Computed properties of LiNiGa (P-62m)

This crystal was modelled from TiNiGa (P-62m) by replacing Ti by Li.

Method
The geometry is from LDA (VASP, 520 eV cutoff) under symmetry constraints. Values from the machine-learned potential PET-OMat-S follow a separate relaxation.

Computing times, on virtual CPUs of a shared server
Method | k-points | One run
LDA (VASP) | 6×6×11 | not given
MS2 (GPAW) | 6×6×11 | 2.6 min on 4 CPUs
PET-OMat-S | n/a | under 1 s on 1 CPU
One run is the wall time to compute the 9-atom cell from scratch, at fixed geometry with those k-points, plus any analysis of its bands, orbitals and charges, which differs between methods.

The cell's proportions changed by 26% as it relaxed. The density of states is a broadened average over interpolated bands, and can be 20% or more from the value at the Fermi level itself. The properties listed below are for a state with no moment on Ni.

Properties
Method | Formation energy (eV/atom) | Volume per atom (Å³) | Bulk modulus (GPa) | Density of states at E_F (states/eV per atom)
LDA | −0.317 | 11.82 | n/a | 0.41
PET-OMat-S | −0.270 | 12.82 | 84 | n/a

It has no band gap in LDA.

Stability
At 0 K, PET-OMat-S finds it unstable, with imaginary vibration at the zone centre (down to 30i cm⁻¹).

Structure
Hexagonal, P-62m (No. 189), with a = 6.928 Å, c = 2.558 Å
Li 3g (0, 0.6350, 1/2)
Ni 1b (0, 0, 1/2), 2c (1/3, 2/3, 0)
Ga 3f (0, 0.3062, 0)